Cubic BaCaSnBiO6 from first principles

This crystal was modelled from Ba2SnBiO6 (Fm-3m) by replacing 50% of the Ba by Sr in an ordered pattern, then replacing Sr by Ca.

How was it computed?
The geometry is from r2SCAN (VASP, 520 eV cutoff) under symmetry constraints. Values from PBEsol (Quantum ESPRESSO) and the machine-learned potential MACE-MPA-0 follow a separate relaxation.

Computing times, on virtual CPUs of a shared Intel Xeon server
Method | k-points | One run
r2SCAN (VASP) | 6×6×6 | not given
PBEsol (Quantum ESPRESSO) | 6×6×6 | 85 s on 4 CPUs
rSCAN (VASP) | 6×6×6 | not given
r2SCAN-L (VASP) | 6×6×6 | not given
HSE06 (VASP) | 6×6×6 | not given
MACE-MPA-0 | n/a | under 1 s on 1 CPU
One run is the wall time to compute the 10-atom cell from scratch, at fixed geometry with those k-points, plus any analysis of its bands, orbitals and charges, which differs between methods. HSE06 (VASP) takes its exact exchange from every second k-point along each axis.

A machine-learned potential finds that this structure, once disturbed, distorts and gains at least 104 meV per atom. The density of states is a broadened average over interpolated bands, and can be 20% or more from the value at the Fermi level itself.

What does the calculation predict?
Method | Formation energy (eV/atom) | Volume per atom (Å³) | Density of states at E_F (states/eV per atom)
r2SCAN | −2.110 | 14.99 | 0.11
PBEsol | −1.919 | 14.94 | 0.11
MACE-MPA-0 | −2.031 | 15.44 | n/a

It has no band gap in r2SCAN, and the states at the Fermi level are mainly O p and Bi s. It has none in HSE06 either.

What is known of its stability?
At 0 K, MACE-MPA-0 finds it unstable, with imaginary vibration at the zone centre (down to 204i cm⁻¹).

Where are the atoms?
The crystal is cubic, F-43m (No. 216), with a = 8.432 Å. Its sites are O 24f (0, 0, 0.257); Sn 4b (0, 0, 1/2); Ca 4d (1/4, 1/4, 3/4); Ba 4c (1/4, 1/4, 1/4); Bi 4a (0, 0, 0).